Relaxed structures: IrRh5

Films of IrRh5 with (100) faces were cut to different thicknesses. Each has the bulk's composition, and bare surfaces. Indices refer to the conventional cell of the ordered crystal (C2/m). On the cubic axes of the simpler crystal in which Rh and Ir aren't told apart, (100) is of the type {111}. The in-plane lattice was held at the bulk's, and all atoms relaxed.

IrRh5 (C2/m), relaxed in PBE:
{"group": "C2/m", "cell": {"a": 14.096, "b": 2.712, "c": 4.698, "beta": 109.45}, "sites": [["Ir", "2a", 0, 0, 0], ["Rh", "2d", 0, 0.5, 0.5], ["Rh", "4i", 0.1656, 0.5, 0.3317], ["Rh", "4i", 0.1671, 0, 0.8347]]}

The (100) surface of IrRh5 (C2/m), 6.6 Å film, relaxed in PBE:
6
Lattice="2.7124 0 0 0 4.6977 0 0 0 17.4416" pbc="T T F"
Rh 0 1.579 6.569
Rh 1.356 3.91 6.559
Rh 0 0.001 8.721
Ir 1.356 2.35 8.721
Rh 1.356 0.79 10.882
Rh 0 3.122 10.872

The (100) surface of IrRh5 (C2/m), 13.3 Å film, relaxed in PBE:
12
Lattice="2.7124 0 0 0 4.6977 0 0 0 24.0856" pbc="T T F"
Rh 1.356 3.909 6.547
Rh 0 1.573 6.562
Rh 0 0.001 8.737
Ir 1.356 2.35 8.721
Rh 1.356 0.789 10.933
Rh 0 3.131 10.916
Rh 0 1.564 13.153
Rh 1.356 3.92 13.17
Rh 1.356 2.352 15.349
Ir 0 0.003 15.365
Rh 1.356 0.78 17.524
Rh 0 3.141 17.538

The (100) surface of IrRh5 (C2/m), 19.9 Å film, relaxed in PBE:
18
Lattice="2.7124 0 0 0 4.6977 0 0 0 30.7297" pbc="T T F"
Rh 1.356 3.914 6.549
Rh 0 1.577 6.56
Rh 0 0.002 8.737
Ir 1.356 2.351 8.72
Rh 1.356 0.79 10.929
Rh 0 3.13 10.916
Rh 0 1.567 13.138
Rh 1.356 3.922 13.165
Ir 0 0.003 15.365
Rh 1.356 2.352 15.365
Rh 1.356 0.781 17.565
Rh 0 3.136 17.592
Rh 0 1.574 19.813
Rh 1.356 3.914 19.801
Rh 0 0.004 21.993
Ir 1.356 2.352 22.01
Rh 1.356 0.789 24.181
Rh 0 3.127 24.169
